Monoclinic Ba3Ga2Si4 from first principles

The starting structure is a calculated one from the Alexandria database (agm005599597).

How was it computed?
Our DFT code relaxed the cell in r2SCAN, with our DFT code's soft PAW datasets, plane waves to 500 eV, Gaussian smearing of 0.1 eV. A copy was also relaxed with PBEsol (our DFT code) and the machine-learned potential PET-OMat-S.

Computing times, on virtual CPUs of a shared AMD EPYC server
Method | k-points | One run
r2SCAN (our DFT code) | 8×8×4 | 1.8 min on 1 CPU
r2SCAN (GPAW) | 8×8×4 | not given
PBEsol (our DFT code) | 8×8×4 | 68 s on 1 CPU
r2SCAN+SOC (our DFT code) | 8×8×4 | 2 min on 2 CPUs
HSE06 (our DFT code) | 8×8×4 | 60 s on 8 CPUs
PET-OMat-S | n/a | under 1 s on 1 CPU
One run is the wall time to compute the 9-atom cell from scratch, at fixed geometry with those k-points, plus any analysis of its bands, orbitals and charges, which differs between methods.

The density of states is a broadened average over interpolated bands, and can be 20% or more from the value at the Fermi level itself.

Where are the atoms?
The crystal is monoclinic, C2/m (No. 12), with a = 12.596 Å, b = 4.199 Å, c = 8.877 Å, β = 90.5°. Its sites are Si 4i (0.0602, 0, 0.604), 4i (0.2815, 0, 0.050); Ga 4i (0.3920, 0, 0.277); Ba 2a (0, 0, 0), 4i (0.6661, 0, 0.330).

What is known of its stability?
At 0 K, PBEsol finds no imaginary vibration at the zone centre, though PET-OMat-S finds it unstable, with imaginary vibration at the zone centre (down to 35i cm⁻¹).

What does the calculation predict?
Property | r2SCAN | PBEsol | PET-OMat-S
Formation energy (eV/atom) | −0.512 | −0.488 | −0.405
Volume per atom (Å³) | 26.08 | 25.16 | 26.52
Density of states at E_F (states/eV per atom) | 0.41 | 0.45 | n/a
Highest phonon at Γ (cm⁻¹) | n/a | 409 | 380

It has no band gap in r2SCAN, and the states at the Fermi level are mainly Si p, Ba d and Ga p. It has none in HSE06 either.